Relaxed structures: Li4NpO5

One point defect at a time was put into Li4NpO5: O vacancy (next to 4 Li and 2 Np); Li interstitial; H interstitial. The perfect cell has 30 atoms. In each cell the atoms and the lattice relaxed.

A neutral O vacancy (next to 4 Li and 2 Np) in Li4NpO5 (I4/m), 30-atom cell, spin-polarized, relaxed in PBEsol:
{"group": "I4/m", "cell": {"a": 6.718, "c": 12.858}, "sites": [["Li", "8h", 0.0967, 0.6607, 0], ["Li", "16i", 0.0944, 0.6884, 0.3326], ["Np", "2b", 0, 0, 0.5], ["Np", "4e", 0, 0, 0.1638], ["O", "4e", 0, 0, 0.3296], ["O", "8h", 0.1023, 0.7145, 0.5], ["O", "16i", 0.0872, 0.7145, 0.1631]]}

A neutral Li interstitial in Li4NpO5 (I4/m), 30-atom cell, spin-polarized, relaxed in PBEsol:
31
Lattice="-0.0002 -6.7659 0.0002 -6.7652 -0.0002 0.0001 3.3826 3.3829 -6.6028" pbc="T T T"
O 1.334 -2.83 -6.496
Li -0.684 -2.199 -6.542
O -2.896 -1.526 -6.497
O -0.128 -0.063 -6.496
Li -2.265 0.493 -6.451
O 2.639 1.4 -6.496
Li 0.427 2.074 -6.542
O -1.591 2.705 -6.495
Np 3.254 3.32 -6.496
Li 2.008 -0.618 -6.45
Li -2.606 -1.589 -4.52
Li -4.416 1.464 -4.519
Li -1.371 -4.045 -4.306
O -3.513 -3.444 -4.309
Li 1.118 -2.844 -4.308
O -0.697 -2.017 -4.307
O 1.826 -0.57 -4.297
Np -0.128 -0.063 -4.297
O -2.083 0.443 -4.297
O 0.441 1.891 -4.308
Li -3.511 -0.063 -3.195
O -4.018 -5.4 -2.093
Li 0.472 -4.691 -2.082
O -1.558 -4.014 -2.083
Np -3.511 -3.445 -2.092
O -5.465 -2.877 -2.081
Li -0.729 -2.201 -2.082
O -3.005 -1.491 -2.092
O -0.128 -0.063 -2.08
Li -5.038 -0.968 -1.87
Li -1.984 0.843 -1.871

A neutral H interstitial in Li4NpO5 (I4/m), 30-atom cell, spin-polarized, relaxed in PBEsol:
31
Lattice="-0.0208 -6.8049 0.0003 -6.6684 -0.0207 0.0462 3.39 3.4131 -6.5786" pbc="T T T"
Li -0.561 -2.109 -6.55
Np -3.303 -3.402 -6.517
O 1.454 -2.801 -6.536
O -2.705 -1.474 -6.502
Li 2.147 -0.563 -6.546
O 0.054 0.006 -6.542
Li -2.038 0.589 -6.526
O -1.366 2.816 -6.521
Li 0.533 2.201 -6.326
Li 1.315 -2.774 -4.394
Li -2.69 -1.247 -4.395
Np 0.045 -0.008 -4.357
O -1.87 0.599 -4.377
O 0.628 1.929 -4.362
Li -1.239 -4.01 -4.339
O -3.309 -3.417 -4.324
O -0.534 -1.943 -4.327
O 1.966 -0.583 -4.35
Li -3.91 1.269 -4.282
Li -0.334 -2.265 -2.279
Li 0.696 -4.765 -2.181
O -1.424 -4.002 -2.169
O 0.026 0.03 -2.174
Li -2.049 0.753 -2.247
O -3.935 -5.381 -2.15
Np -3.318 -3.426 -2.144
O -5.207 -2.87 -2.143
O -2.684 -1.262 -2.127
Li -4.509 -0.45 -2.089
H -1.888 -1.233 -1.54
O -0.63 -1.918 -0.104
